Al3N2P (Amm2)

This crystal was modelled from B3N2P (Amm2; itself made from BN by substitution) by replacing B by Al.

Structure relaxed by r2SCAN+D3(BJ) in our DFT code. Also run on that structure: the hybrid HSE06@PBE (GPAW). Relaxed separately: PBE+D3(BJ) (VASP).

Computing times, on virtual CPUs of a shared Intel Xeon (Granite Rapids) server
Method | k-points | One run
r2SCAN+D3(BJ) (our DFT code) | 8×8×3 | 2.5 min on 1 CPU
r2SCAN+D3(BJ) (VASP) | 8×8×3 | not given
PBE+D3(BJ) (VASP) | 8×8×3 | not given
r2SCAN+rVV10 (VASP) | 8×8×3 | not given
HSE06@PBE (GPAW) | 4×4×2 | not given
One run is the wall time to compute the 12-atom cell from scratch, at fixed geometry with those k-points, plus any analysis of its bands, orbitals and charges, which differs between methods.

A machine-learned potential finds that this structure, once disturbed, distorts and gains at least 558 meV per atom. The formation energy's elemental references include orthorhombic P.

Property | r2SCAN+D3(BJ) | HSE06@PBE | PBE+D3(BJ)
Band gap (eV) | 1.09 | 1.52 | 0.62
Formation energy (eV/atom) | −0.352 | n/a | −0.226
Volume per atom (Å³) | 18.12 | n/a | 17.07
Harmonic-mean electron mass (m_e) | 0.258 | n/a | 0.190

In r2SCAN+D3(BJ) the gap is direct; the valence edge is mainly P p; the conduction edge is mainly Al s and N s. The machine-learned potential MACE-MPA-0+D3(BJ) has no result, as it relaxes the crystal to another structure.

data_Al3N2P
_symmetry_space_group_name_H-M 'Amm2'
_symmetry_Int_Tables_number 38
_cell_length_a 7.272
_cell_length_b 3.351
_cell_length_c 17.846
_cell_angle_alpha 90
_cell_angle_beta 90
_cell_angle_gamma 90
loop_
_atom_site_label
_atom_site_fract_x
_atom_site_fract_y
_atom_site_fract_z
Al1 0.5 0 0.9883
Al2 0 0 0.0118
Al3 0.5 0 0.3022
Al4 0 0 0.3456
Al5 0.5 0 0.675
Al6 0 0 0.6769
N1 0 0 0.4554
N2 0 0 0.7876
N3 0 0 0.1224
N4 0.5 0 0.2064
P1 0.5 0 0.557
P2 0.5 0 0.8713